Relaxed structures: TiVGe2

Hydrostatic pressure was applied to TiVGe2. The atoms and the lattice relaxed at each pressure.

TiVGe2 (Pmmm), at 1.5 GPa, relaxed in PBEsol (GPAW):
{"group": "Pmmm", "cell": {"a": 3.489, "b": 3.741, "c": 4.478}, "sites": [["Ge", "1e", 0, 0.5, 0], ["Ge", "1h", 0.5, 0.5, 0.5], ["Ti", "1c", 0, 0, 0.5], ["V", "1b", 0.5, 0, 0]]}

TiVGe2 (Pmmm), at 3 GPa, relaxed in PBEsol (GPAW):
{"group": "Pmmm", "cell": {"a": 3.479, "b": 3.734, "c": 4.455}, "sites": [["Ge", "1e", 0, 0.5, 0], ["Ge", "1h", 0.5, 0.5, 0.5], ["Ti", "1c", 0, 0, 0.5], ["V", "1b", 0.5, 0, 0]]}

TiVGe2 (Pmmm), at 4.5 GPa, relaxed in PBEsol (GPAW):
{"group": "Pmmm", "cell": {"a": 3.469, "b": 3.727, "c": 4.433}, "sites": [["Ge", "1e", 0, 0.5, 0], ["Ge", "1h", 0.5, 0.5, 0.5], ["Ti", "1c", 0, 0, 0.5], ["V", "1b", 0.5, 0, 0]]}

TiVGe2 (Pmmm), at 6 GPa, relaxed in PBEsol (GPAW):
{"group": "Pmmm", "cell": {"a": 3.459, "b": 3.72, "c": 4.412}, "sites": [["Ge", "1e", 0, 0.5, 0], ["Ge", "1h", 0.5, 0.5, 0.5], ["Ti", "1c", 0, 0, 0.5], ["V", "1b", 0.5, 0, 0]]}
